Relaxed structures: C18H15BrF3NO

In C18H15BrF3NO, every Br atom was replaced by Cl or I. Each began in the structure of C18H15BrF3NO, and the atoms and the lattice relaxed within its symmetry.

C18H15BrF3NO (P1), relaxed in LDA (CP2K):
39
Lattice="4.7744 0.0135 -0.0027 -0.1203 7.9635 -0.0227 -2.109 -2.0099 9.7473" pbc="T T T"
H 2.552 5.06 0.057
C 4.245 3.739 0.215
H 1.119 2.435 0.699
C 3.196 4.489 0.733
C 0.284 3.017 1.095
C 1.626 -0.178 1.365
H -0.187 6.448 1.444
H 3.314 1.16 1.527
C 0.529 7.06 1.995
C 2.55 0.584 2.053
C 2.974 4.538 2.103
C 0.068 3.068 2.461
H 2.149 5.134 2.497
C 3.8 3.84 2.968
H 0.739 2.52 3.126
C 2.488 0.631 3.435
C 0.469 7.118 3.377
H -0.305 6.561 3.909
H 3.203 1.236 3.99
H 3.629 3.899 4.044
C 1.497 -0.071 4.114
F 1.426 4.477 4.925
N 1.316 0.042 5.496
H 0.324 -0.007 5.82
O -1.3 0.373 6.158
C 1.067 4.487 6.235
F -0.228 4.917 6.251
C 2.263 0.292 6.417
H 0.588 2.381 6.43
F 1.802 5.445 6.831
C 1.223 3.165 6.854
H 0.664 0.522 7.845
C 1.765 0.462 7.819
C 2.104 2.961 7.827
H 2.674 3.821 8.195
H 2.042 -0.448 8.383
H -1.267 1.519 8.374
C 2.411 1.668 8.483
Br -0.54 5.757 9.181

C18H15ClF3NO (P1), relaxed in LDA (CP2K):
39
Lattice="4.7742 0.0165 0.0064 -0.1159 7.9204 -0.0582 -2.093 -2.0399 9.6335" pbc="T T T"
H 2.547 5.028 0.083
C 4.248 3.716 0.232
H 1.131 2.417 0.698
C 3.196 4.459 0.755
C 0.292 2.991 1.097
C 1.643 -0.197 1.251
H -0.175 6.401 1.3
H 3.339 1.125 1.422
C 2.571 0.554 1.948
C 0.546 7.006 1.853
C 2.975 4.499 2.125
C 0.077 3.032 2.463
H 2.148 5.09 2.522
C 3.806 3.8 2.984
H 0.752 2.484 3.124
C 0.486 7.061 3.233
C 2.511 0.599 3.329
H -0.294 6.51 3.762
H 3.232 1.197 3.884
C 1.517 -0.097 4.009
H 3.635 3.851 4.061
F 1.423 4.506 4.89
N 1.335 0.014 5.39
H 0.344 -0.039 5.715
O -1.282 0.352 6.045
C 1.048 4.477 6.196
F -0.252 4.885 6.208
C 2.282 0.264 6.313
H 0.586 2.362 6.357
C 1.221 3.143 6.786
F 1.763 5.43 6.824
C 1.782 0.427 7.717
H 0.681 0.488 7.742
C 2.116 2.928 7.747
H 2.689 3.785 8.119
H 2.059 -0.485 8.275
H -1.25 1.477 8.265
C 2.429 1.629 8.386
Cl -0.514 5.668 9.093

C18H15IF3NO (P1), relaxed in LDA (CP2K):
39
Lattice="4.7547 0.0115 -0.0283 -0.1221 8.2005 0.1491 -2.1477 -1.8665 9.8152" pbc="T T T"
C 4.239 3.855 0.236
C 3.201 4.628 0.741
H 1.105 2.524 0.77
C 0.276 3.124 1.153
C 1.61 -0.151 1.5
H 3.273 1.227 1.637
H -0.181 6.679 1.792
C 2.965 4.69 2.108
C 2.515 0.65 2.171
C 0.524 7.322 2.323
C 0.045 3.185 2.517
H 2.144 5.301 2.49
C 3.767 3.978 2.985
H 0.697 2.626 3.192
C 2.445 0.739 3.551
C 0.456 7.422 3.702
H 3.145 1.377 4.089
H 3.584 4.043 4.058
C 1.466 0.037 4.246
H -0.309 6.869 4.25
F 1.375 4.656 4.949
N 1.275 0.196 5.622
H 0.281 0.164 5.944
O -1.323 0.548 6.308
C 1.032 4.69 6.261
F -0.267 5.115 6.286
C 2.219 0.479 6.538
H 0.578 2.584 6.477
F 1.764 5.668 6.83
C 1.197 3.379 6.903
C 1.714 0.7 7.929
H 0.614 0.775 7.946
C 2.06 3.193 7.897
H 2.613 4.063 8.27
H 1.977 -0.2 8.516
H -1.291 1.76 8.49
C 2.368 1.911 8.573
I -0.587 6.113 9.355
H 0.425 3.338 9.871
